Computed properties of BaAu2SnTe4 (I222)

BaAu2SnTe4 was derived from BaAu2GeTe4 (I222) by replacing Ge by Pb, then replacing Pb by Sn.

We optimised the atoms and lattice with plane-wave r2SCAN in our DFT code, keeping the symmetry. For comparison we relaxed it with the hybrid HSE06 (VASP) and PBEsol (our DFT code).

Computing times, on virtual CPUs of a shared AMD EPYC server
Method | k-points | One run
r2SCAN (our DFT code) | 5×5×5 | 1.9 min on 1 CPU
r2SCAN (GPAW) | 5×5×5 | not given
PBEsol (our DFT code) | 5×5×5 | 72 s on 1 CPU
SCAN (GPAW) | 5×5×5 | not given
LC-ωPBE (our DFT code) | 2×2×2 | 76 s on 1 CPU
HSE06 (VASP) | 2×2×2 | not given
One run is the wall time to compute the 8-atom cell from scratch, at fixed geometry with those k-points, plus any analysis of its bands, orbitals and charges, which differs between methods. Semilocal runs correct the energies, forces and stresses of LC-ωPBE (our DFT code) and HSE06 (VASP) for a coarse k-mesh, and a single run's time leaves them out.

Spin-orbit coupling is left out of the properties listed below, though the crystal holds Te. The HSE06 k-mesh is coarse, which can put its gap about 0.1 eV off.

data_BaAu2SnTe4
_symmetry_space_group_name_H-M 'I222'
_symmetry_Int_Tables_number 23
_cell_length_a 7.384
_cell_length_b 8.647
_cell_length_c 8.928
_cell_angle_alpha 90
_cell_angle_beta 90
_cell_angle_gamma 90
loop_
_atom_site_label
_atom_site_fract_x
_atom_site_fract_y
_atom_site_fract_z
Sn1 0 0 0.5
Te1 0.2802 0.3161 0.1805
Ba1 0 0 0
Au1 0 0.5 0.1667

Ba has 8 Te at 3.65 to 3.79 Å; Sn has 4 Te at 2.79 Å.

At 0 K, r2SCAN finds no imaginary vibration at the zone centre, though PBEsol finds a vibration that is very soft or unstable.

Property | r2SCAN | HSE06 | PBEsol
Band gap (eV) | 0.36 | 0.90 | 0.00
Formation energy (eV/atom) | −0.647 | −0.658 | −0.496
Volume per atom (Å³) | 35.63 | 35.69 | 32.80
Harmonic-mean electron mass (m_e) | 0.316 | 0.311 | n/a
Harmonic-mean hole mass (m_e) | 0.52 | 0.52 | n/a

In r2SCAN the gap is direct; the valence edge is mainly Te p, Au s and Au d; the conduction edge is mainly Te p and Sn s. LC-ωPBE typically makes a semiconductor's gap 4.5 eV too wide. The hybrid LC-ωPBE in our DFT code disagrees on the band gap, giving 5.19 eV. GAM in the program VASP disagrees on the harmonic-mean hole mass, giving 0.93 m_e.